Relaxed structures: Y3CoTe

Shear strain was applied to Y3CoTe between [010] and [100]. The strain is the decrease of the right angle between them, in hundredths of a radian. Indices refer to the conventional cell of the ordered crystal (P21/m). Only the atoms relaxed in the strained cells.

Y3CoTe (P21/m), relaxed in HSE12s:
{"group": "P2_1/m", "cell": {"a": 8.166, "b": 3.814, "c": 8.674, "beta": 104.25}, "sites": [["Co", "2e", 0.054, 0.75, 0.5706], ["Te", "2e", 0.3844, 0.25, 0.2527], ["Y", "2e", 0.0538, 0.75, 0.2395], ["Y", "2e", 0.3103, 0.25, 0.6054], ["Y", "2e", 0.3147, 0.75, 0.954]]}

Y3CoTe (P21/m), relaxed in HSE06:
{"group": "P2_1/m", "cell": {"a": 8.134, "b": 3.87, "c": 8.542, "beta": 105.62}, "sites": [["Co", "2e", 0.0562, 0.75, 0.5728], ["Te", "2e", 0.3842, 0.25, 0.2477], ["Y", "2e", 0.0598, 0.75, 0.2482], ["Y", "2e", 0.3073, 0.25, 0.5997], ["Y", "2e", 0.3106, 0.75, 0.9434]]}

Y3CoTe (P21/m), +1.5% shear strain between [010] and [100], relaxed in r2SCAN:
{"group": "P-1", "cell": {"a": 3.902, "b": 8.147, "c": 8.513, "alpha": 74.07, "beta": 89.76, "gamma": 89.14}, "sites": [["Co", "2i", 0.2495, 0.9451, 0.5725], ["Te", "2i", 0.2518, 0.3843, 0.7554], ["Y", "2i", 0.2477, 0.6917, 0.9388], ["Y", "2i", 0.2506, 0.3088, 0.4027], ["Y", "2i", 0.2518, 0.9377, 0.2466]]}

Y3CoTe (P21/m), +1.5% shear strain between [010] and [100], relaxed in PBEsol:
{"group": "P-1", "cell": {"a": 3.875, "b": 7.995, "c": 8.349, "alpha": 73.78, "beta": 89.76, "gamma": 89.14}, "sites": [["Co", "2i", 0.25, 0.9442, 0.5763], ["Te", "2i", 0.2513, 0.3831, 0.7634], ["Y", "2i", 0.2484, 0.6961, 0.9304], ["Y", "2i", 0.2503, 0.9326, 0.2477], ["Y", "2i", 0.2506, 0.3128, 0.4076]]}

Y3CoTe (P21/m), +1.5% shear strain between [010] and [100], relaxed in HSE12s (doubtful: the cells may differ in a second way, such as a distortion that only some of them made, so their differences needn't come from the stated change):
{"group": "P-1", "cell": {"a": 3.815, "b": 8.166, "c": 8.672, "alpha": 75.75, "beta": 89.78, "gamma": 89.14}, "sites": [["Co", "2i", 0.2265, 0.9461, 0.5704], ["Te", "2i", 0.2461, 0.3863, 0.7484], ["Y", "2i", 0.243, 0.6864, 0.9527], ["Y", "2i", 0.2631, 0.3067, 0.397], ["Y", "2i", 0.2744, 0.9442, 0.245]]}

Y3CoTe (P21/m), +1.5% shear strain between [010] and [100], relaxed in HSE06 (doubtful: the cells may differ in a second way, such as a distortion that only some of them made, so their differences needn't come from the stated change):
{"group": "P-1", "cell": {"a": 3.87, "b": 8.137, "c": 8.541, "alpha": 74.35, "beta": 89.76, "gamma": 89.14}, "sites": [["Co", "2i", 0.2307, 0.9461, 0.5704], ["Te", "2i", 0.2466, 0.3847, 0.7506], ["Y", "2i", 0.2425, 0.6878, 0.9467], ["Y", "2i", 0.2634, 0.3076, 0.3997], ["Y", "2i", 0.2726, 0.942, 0.2458]]}

Y3CoTe (P21/m), +3% shear strain between [010] and [100], relaxed in r2SCAN:
{"group": "P-1", "cell": {"a": 3.902, "b": 8.148, "c": 8.513, "alpha": 74.07, "beta": 89.52, "gamma": 88.28}, "sites": [["Co", "2i", 0.2488, 0.9453, 0.5725], ["Te", "2i", 0.2536, 0.3846, 0.7554], ["Y", "2i", 0.2455, 0.6916, 0.9388], ["Y", "2i", 0.2512, 0.3087, 0.4029], ["Y", "2i", 0.2538, 0.938, 0.2463]]}

Y3CoTe (P21/m), +3% shear strain between [010] and [100], relaxed in PBEsol:
{"group": "P-1", "cell": {"a": 3.876, "b": 7.995, "c": 8.349, "alpha": 73.78, "beta": 89.52, "gamma": 88.28}, "sites": [["Co", "2i", 0.25, 0.9443, 0.5764], ["Te", "2i", 0.2525, 0.3833, 0.7633], ["Y", "2i", 0.2469, 0.696, 0.9305], ["Y", "2i", 0.2507, 0.9329, 0.2475], ["Y", "2i", 0.2512, 0.3126, 0.4077]]}

Y3CoTe (P21/m), +3% shear strain between [010] and [100], relaxed in HSE12s (doubtful: the cells may differ in a second way, such as a distortion that only some of them made, so their differences needn't come from the stated change):
{"group": "P-1", "cell": {"a": 3.815, "b": 8.167, "c": 8.672, "alpha": 75.75, "beta": 89.55, "gamma": 88.28}, "sites": [["Co", "2i", 0.2266, 0.9463, 0.5703], ["Te", "2i", 0.2488, 0.3871, 0.7484], ["Y", "2i", 0.2399, 0.6864, 0.9527], ["Y", "2i", 0.2638, 0.3063, 0.3974], ["Y", "2i", 0.2783, 0.9449, 0.2447]]}

Y3CoTe (P21/m), +3% shear strain between [010] and [100], relaxed in HSE06 (doubtful: the cells may differ in a second way, such as a distortion that only some of them made, so their differences needn't come from the stated change):
{"group": "P-1", "cell": {"a": 3.87, "b": 8.137, "c": 8.541, "alpha": 74.34, "beta": 89.53, "gamma": 88.28}, "sites": [["Co", "2i", 0.2304, 0.9463, 0.5704], ["Te", "2i", 0.249, 0.3854, 0.7503], ["Y", "2i", 0.2398, 0.6876, 0.9471], ["Y", "2i", 0.2644, 0.3073, 0.4], ["Y", "2i", 0.2755, 0.9429, 0.2452]]}

Y3CoTe (P21/m), +4.5% shear strain between [010] and [100], relaxed in r2SCAN:
{"group": "P-1", "cell": {"a": 3.902, "b": 8.149, "c": 8.513, "alpha": 74.07, "beta": 89.29, "gamma": 87.42}, "sites": [["Co", "2i", 0.248, 0.9454, 0.5726], ["Te", "2i", 0.2555, 0.3851, 0.7554], ["Y", "2i", 0.2433, 0.6915, 0.9389], ["Y", "2i", 0.2518, 0.3084, 0.4032], ["Y", "2i", 0.2562, 0.9385, 0.2459]]}

Y3CoTe (P21/m), +4.5% shear strain between [010] and [100], relaxed in PBEsol:
{"group": "P-1", "cell": {"a": 3.876, "b": 7.996, "c": 8.349, "alpha": 73.78, "beta": 89.28, "gamma": 87.42}, "sites": [["Co", "2i", 0.2498, 0.9444, 0.5766], ["Te", "2i", 0.2539, 0.3836, 0.7633], ["Y", "2i", 0.2454, 0.6958, 0.9307], ["Y", "2i", 0.2513, 0.9334, 0.2472], ["Y", "2i", 0.2518, 0.3123, 0.4079]]}

Y3CoTe (P21/m), +4.5% shear strain between [010] and [100], relaxed in HSE12s (doubtful: the cells may differ in a second way, such as a distortion that only some of them made, so their differences needn't come from the stated change):
{"group": "P-1", "cell": {"a": 3.816, "b": 8.168, "c": 8.672, "alpha": 75.75, "beta": 89.33, "gamma": 87.42}, "sites": [["Co", "2i", 0.2267, 0.9466, 0.5703], ["Te", "2i", 0.2519, 0.3882, 0.7483], ["Y", "2i", 0.2368, 0.6864, 0.9529], ["Y", "2i", 0.2643, 0.3059, 0.3979], ["Y", "2i", 0.2829, 0.946, 0.2443]]}

Y3CoTe (P21/m), +4.5% shear strain between [010] and [100], relaxed in HSE06 (doubtful: the cells may differ in a second way, such as a distortion that only some of them made, so their differences needn't come from the stated change):
{"group": "P-1", "cell": {"a": 3.871, "b": 8.138, "c": 8.541, "alpha": 74.34, "beta": 89.29, "gamma": 87.42}, "sites": [["Co", "2i", 0.2301, 0.9466, 0.5703], ["Te", "2i", 0.2519, 0.3865, 0.7502], ["Y", "2i", 0.237, 0.6876, 0.9473], ["Y", "2i", 0.2654, 0.307, 0.4004], ["Y", "2i", 0.2791, 0.9438, 0.2446]]}
